Relaxed structures: SnGe3

In SnGe3, one Sn atom in 8 (next to 2 Ge and 2 Sn) was replaced by P, In or Pb. All runs used one cell of 32 atoms, in which the atoms and the lattice relaxed.

SnGe3 (P-1), relaxed in PBEsol:
{"group": "P-1", "cell": {"a": 4.148, "b": 7.222, "c": 14.511, "alpha": 80.46, "beta": 89.92, "gamma": 73.37}, "sites": [["Ge", "2i", 0.0192, 0.9608, 0.4203], ["Ge", "2i", 0.0361, 0.9277, 0.9283], ["Ge", "2i", 0.2182, 0.5641, 0.9573], ["Ge", "2i", 0.2723, 0.4552, 0.8039], ["Ge", "2i", 0.2837, 0.4319, 0.2847], ["Ge", "2i", 0.4635, 0.0734, 0.3317], ["Sn", "2i", 0.2122, 0.5763, 0.4411], ["Sn", "2i", 0.4678, 0.0656, 0.8276]]}

SnGe3 (P-1), relaxed in r2SCAN:
{"group": "P-1", "cell": {"a": 4.162, "b": 7.235, "c": 14.49, "alpha": 80.38, "beta": 89.99, "gamma": 73.29}, "sites": [["Ge", "2i", 0.02, 0.9599, 0.4203], ["Ge", "2i", 0.036, 0.928, 0.9282], ["Ge", "2i", 0.2179, 0.5643, 0.9572], ["Ge", "2i", 0.2723, 0.4555, 0.8036], ["Ge", "2i", 0.284, 0.4319, 0.2852], ["Ge", "2i", 0.4631, 0.0737, 0.3319], ["Sn", "2i", 0.2124, 0.5754, 0.4422], ["Sn", "2i", 0.4674, 0.0654, 0.8277]]}

P substituting for Sn (next to 2 Ge and 2 Sn) in SnGe3 (P-1), 1 in 8, relaxed in PBEsol:
32
Lattice="6.879 2.0786 -0.0028 0.0011 8.3108 -0.0016 -2.5058 4.1524 14.1612" pbc="T T T"
Ge 3.792 6.229 0.532
Ge 3.778 2.082 0.655
Ge 6.214 6.233 1.006
Ge 6.219 10.391 1.034
Sn 0.025 2.089 2.447
Sn 0.051 6.223 2.43
Ge 2.68 6.217 2.748
Ge 2.638 2.095 2.869
Ge 3.199 8.271 4.046
Ge 3.221 4.199 4.107
Ge 5.609 4.155 4.741
Ge 5.558 8.313 4.68
Ge -0.817 4.192 5.979
Ge -0.748 8.274 5.968
Sn 1.866 8.214 6.346
Sn 1.816 4.245 6.382
P 2.534 6.23 7.885
Sn 2.562 10.383 7.936
Ge 4.959 6.231 8.186
Ge 5.155 10.392 8.209
Ge -1.194 6.217 9.402
Ge -1.236 10.403 9.443
Ge 1.227 6.201 9.96
Ge 1.13 10.417 10.125
Ge 1.725 8.291 11.287
Ge 1.742 12.485 11.344
Sn 4.364 8.313 11.694
Sn 4.355 12.457 11.734
Ge -1.841 4.163 13.137
Ge -1.812 8.295 13.133
Ge 0.625 8.268 13.52
Ge 0.595 12.503 13.546

P substituting for Sn (next to 2 Ge and 2 Sn) in SnGe3 (P-1), 1 in 8, relaxed in r2SCAN:
32
Lattice="6.8903 2.0805 -0.0018 0.0005 8.3203 -0.0016 -2.5081 4.1573 14.1873" pbc="T T T"
Ge 3.798 6.236 0.546
Ge 3.785 2.084 0.647
Ge 6.226 6.238 1.01
Ge 6.228 10.404 1.033
Sn 0.045 6.232 2.432
Sn 0.027 2.089 2.451
Ge 2.68 6.228 2.76
Ge 2.647 2.094 2.865
Ge 3.226 4.201 4.108
Ge 3.207 8.283 4.057
Ge 5.613 4.16 4.748
Ge 5.565 8.321 4.693
Ge -0.815 4.195 5.99
Ge -0.752 8.284 5.98
Sn 1.822 4.249 6.389
Sn 1.866 8.226 6.357
P 2.541 6.237 7.901
Sn 2.565 10.397 7.946
Ge 4.978 6.237 8.202
Ge 5.16 10.402 8.224
Ge -1.194 6.227 9.423
Ge -1.233 10.411 9.462
Ge 1.227 6.211 9.986
Ge 1.136 10.424 10.14
Ge 1.731 8.303 11.316
Ge 1.743 12.495 11.362
Sn 4.375 8.321 11.722
Sn 4.362 12.473 11.756
Ge -1.839 4.166 13.163
Ge -1.817 8.307 13.159
Ge 0.622 8.283 13.547
Ge 0.6 12.511 13.568

In substituting for Sn (next to 2 Ge and 2 Sn) in SnGe3 (P-1), 1 in 8, relaxed in PBEsol:
32
Lattice="6.9372 2.0547 0.0138 -0.0027 8.228 0.0013 -2.4965 4.1172 14.3132" pbc="T T T"
Ge 3.804 2.054 0.609
Ge 3.801 6.172 0.634
Ge 6.246 6.173 1.034
Ge 6.245 10.281 1.028
Sn 0.02 2.056 2.468
Sn 0.014 6.174 2.481
Ge 2.659 2.054 2.798
Ge 2.655 6.173 2.819
Ge 3.223 4.106 4.077
Ge 3.211 8.235 4.09
Ge 5.585 4.119 4.753
Ge 5.575 8.226 4.768
Ge -0.763 4.112 6.019
Ge -0.782 8.237 6.015
Sn 1.839 4.195 6.306
Sn 1.821 8.15 6.321
Sn 2.591 10.288 7.973
In 2.65 6.17 8.09
Ge 5.229 6.171 8.309
Ge 5.207 10.279 8.315
Ge -1.135 6.164 9.572
Ge -1.133 10.291 9.557
Ge 1.228 10.276 10.241
Ge 1.218 6.184 10.251
Ge 1.775 8.224 11.532
Ge 1.766 12.349 11.511
Sn 4.414 8.226 11.849
Sn 4.412 12.342 11.839
Ge -1.809 4.112 13.286
Ge -1.816 8.232 13.289
Ge 0.626 8.241 13.714
Ge 0.631 12.334 13.705

In substituting for Sn (next to 2 Ge and 2 Sn) in SnGe3 (P-1), 1 in 8, relaxed in r2SCAN:
32
Lattice="6.9434 2.0583 0.0125 -0.0027 8.2422 0.0011 -2.5012 4.1239 14.3271" pbc="T T T"
Ge 3.808 2.058 0.61
Ge 3.805 6.182 0.633
Ge 6.253 6.182 1.034
Ge 6.252 10.299 1.028
Sn 0.018 2.06 2.467
Sn 0.012 6.184 2.476
Ge 2.662 2.058 2.799
Ge 2.658 6.183 2.819
Ge 3.224 4.113 4.08
Ge 3.216 8.249 4.091
Ge 5.586 4.126 4.756
Ge 5.581 8.239 4.769
Ge -0.767 4.118 6.026
Ge -0.784 8.251 6.019
Sn 1.837 4.188 6.309
Sn 1.822 8.176 6.322
Sn 2.598 10.305 7.99
In 2.646 6.18 8.088
Ge 5.229 6.183 8.317
Ge 5.217 10.296 8.322
Ge -1.135 6.173 9.584
Ge -1.136 10.31 9.568
Ge 1.219 6.193 10.26
Ge 1.224 10.295 10.255
Ge 1.773 8.237 11.542
Ge 1.766 12.371 11.525
Sn 4.417 8.241 11.864
Sn 4.417 12.363 11.856
Ge -1.815 4.12 13.299
Ge -1.821 8.245 13.302
Ge 0.624 8.253 13.726
Ge 0.628 12.356 13.718

Pb substituting for Sn (next to 2 Ge and 2 Sn) in SnGe3 (P-1), 1 in 8, relaxed in PBEsol:
32
Lattice="6.9425 2.0746 0.0097 0.0059 8.2789 0.0106 -2.5066 4.1559 14.3651" pbc="T T T"
Ge 3.811 2.071 0.604
Ge 3.811 6.212 0.64
Ge 6.26 6.214 1.043
Ge 6.262 10.356 1.042
Sn 0.023 2.067 2.474
Sn 0.019 6.211 2.479
Ge 2.667 2.072 2.792
Ge 2.659 6.22 2.825
Ge 3.23 4.136 4.066
Ge 3.238 8.292 4.087
Ge 5.588 4.148 4.757
Ge 5.604 8.29 4.772
Ge -0.783 4.137 6.027
Ge -0.791 8.289 6.038
Sn 1.828 4.112 6.292
Sn 1.822 8.331 6.305
Pb 2.609 6.218 8.058
Sn 2.616 10.359 8.064
Ge 5.284 6.225 8.344
Ge 5.234 10.366 8.342
Ge -1.163 6.225 9.621
Ge -1.15 10.354 9.622
Ge 1.182 6.232 10.346
Ge 1.213 10.359 10.301
Ge 1.776 8.303 11.589
Ge 1.775 12.425 11.581
Sn 4.416 8.298 11.912
Sn 4.419 12.443 11.909
Ge -1.82 4.152 13.342
Ge -1.824 8.296 13.346
Ge 0.621 8.308 13.772
Ge 0.632 12.429 13.771

Pb substituting for Sn (next to 2 Ge and 2 Sn) in SnGe3 (P-1), 1 in 8, relaxed in r2SCAN:
32
Lattice="6.9444 2.082 0.0029 0.0028 8.3185 0.0055 -2.5205 4.1679 14.3396" pbc="T T T"
Ge 3.811 2.08 0.603
Ge 3.81 6.241 0.631
Ge 6.262 6.242 1.034
Ge 6.262 10.401 1.032
Sn 0.018 2.077 2.466
Sn 0.016 6.24 2.47
Ge 2.667 2.08 2.793
Ge 2.66 6.245 2.819
Ge 3.224 4.155 4.065
Ge 3.229 8.328 4.08
Ge 5.584 4.163 4.748
Ge 5.595 8.325 4.759
Ge -0.784 4.156 6.016
Ge -0.792 8.326 6.024
Sn 1.827 4.132 6.297
Sn 1.82 8.358 6.307
Pb 2.598 6.243 8.022
Sn 2.599 10.403 8.019
Ge 5.27 6.247 8.321
Ge 5.217 10.407 8.317
Ge -1.17 6.25 9.597
Ge -1.159 10.398 9.595
Ge 1.177 6.253 10.314
Ge 1.205 10.401 10.266
Ge 1.759 12.478 11.546
Ge 1.761 8.335 11.555
Sn 4.406 8.328 11.883
Sn 4.408 12.491 11.879
Ge -1.836 4.165 13.315
Ge -1.84 8.329 13.317
Ge 0.609 8.337 13.74
Ge 0.616 12.48 13.738
